Orthorhombic In2Sb2PAs3 from first principles

In2Sb2PAs3 was modelled from In2Ga2PAs3 (Pmm2; itself made from In4PAs3 by substitution) by replacing Ga by Al, then replacing Al by Sb.

We optimised the atoms and lattice with plane-wave PBEsol in VASP, keeping the symmetry. For comparison we relaxed it with the machine-learned potential SevenNet-l3i5.

Computing times, on virtual CPUs of a shared server
Method | k-points | One run
PBEsol (VASP) | 9×4×6 | 3.3 min on 1 CPU
r2SCAN+rVV10 (VASP) | 9×4×6 | 8.5 min on 2 CPUs
SevenNet-l3i5 | n/a | under 1 s on 1 CPU
One run is the wall time to compute the 8-atom cell from scratch, at fixed geometry with those k-points, plus any analysis of its bands, orbitals and charges, which differs between methods.

The cell's proportions changed by 96% as it relaxed. A machine-learned potential finds that this structure, once disturbed, distorts and gains at least 11 meV per atom. The density of states is a broadened average over interpolated bands, and can be 20% or more from the value at the Fermi level itself. The orbitals' densities at the program's own Fermi level add up to more than the PBEsol density of states. Two such values in three are over 10% too low, and some by half. The formation energy's elemental references include orthorhombic P.

The crystal is orthorhombic (Pmm2). Its primitive cell in extended XYZ format, in Å:
8
Lattice="5.652 0 0 0 7.963 0 0 0 4.0701" pbc="T T T"
P 0 3.982 2.568
Sb 2.826 0 2.442
Sb 2.826 3.982 2.46
As 2.826 2 0.619
As 0 0 2.58
As 2.826 5.963 0.619
In 0 2.059 0.462
In 0 5.904 0.462

At 0 K, SevenNet-l3i5 finds it unstable, with imaginary vibration at the zone centre (down to 161i cm⁻¹).

Property | PBEsol | SevenNet-l3i5
Formation energy (eV/atom) | −0.015 | −0.036
Volume per atom (Å³) | 22.90 | 24.84
Density of states at E_F (states/eV per atom) | 0.32 | n/a

It has no band gap in PBEsol.